CaCu2GaSi (I4mm)

This crystal was derived from CaRh2GaSi (I4mm) by replacing Rh by Cu.

Method
The geometry is from r2SCAN (our DFT code, 500 eV cutoff) under symmetry constraints. Values from the hybrid HSE06 (our DFT code) follow a separate relaxation.

Computing times, on virtual CPUs of a shared AMD EPYC server
Method | k-points | One run
r2SCAN (our DFT code) | 9×9×9 | 59 s on 1 CPU
rMS-RPBEl (VASP) | 9×9×9 | not given
LAK (VASP) | 9×9×9 | not given
HSE06 (our DFT code) | 7×7×7 | 55 s on 4 CPUs
One run is the wall time to compute the 5-atom cell from scratch, at fixed geometry with those k-points, plus any analysis of its bands, orbitals and charges, which differs between methods.

The plasma energy is the unscreened one, from the bands' slopes on the Fermi surface, which was sampled on a fine grid of its own, and not on the k-mesh. It is not the plasmon's energy, which is shifted by transitions between bands. Among metals that have been measured, Drude fits to optical data mostly come within 10% of such values for simple and noble metals. They are up to about 40% lower for transition metals and their compounds, and lower still for strongly correlated ones. The mean over directions is a root mean square. The resistivity is only the part that phonons cause in a perfect, ordered crystal, by the Boltzmann equation with harmonic phonons and no thermal expansion. In tests, half of 74 compounds measured 1.1 to 2 times r2SCAN's value, or 1.2 to 2.1 times PBEsol's, in part from their defects. A quarter measured more, carbides often several times as much, and a few about a third less than was computed. The mean over directions is the inverse of the mean conductivity, and is near a polycrystal's value. HSE06 tends to make a metal's bands too wide and its moments too large, so a GGA is often nearer to measurement.

Properties
Property | r2SCAN | HSE06
Formation energy (eV/atom) | −0.384 | −0.333
Volume per atom (Å³) | 16.82 | 17.29
Resistivity from phonons at 300 K (mean over directions), in μΩ cm | 14.1 | n/a
Drude plasma energy (mean over directions), in eV | 6.18 | n/a

It has no band gap in r2SCAN. It has none in HSE06 either.

Stability
At 0 K, r2SCAN finds no imaginary vibration in a supercell of 320 atoms.

Structure
data_CaCu2GaSi
_symmetry_space_group_name_H-M 'I4mm'
_symmetry_Int_Tables_number 107
_cell_length_a 4.127
_cell_length_b 4.127
_cell_length_c 9.875
_cell_angle_alpha 90
_cell_angle_beta 90
_cell_angle_gamma 90
loop_
_atom_site_label
_atom_site_fract_x
_atom_site_fract_y
_atom_site_fract_z
Si1 0 0 0.3709
Ca1 0 0 0.9993
Ga1 0 0 0.6215
Cu1 0 0.5 0.2566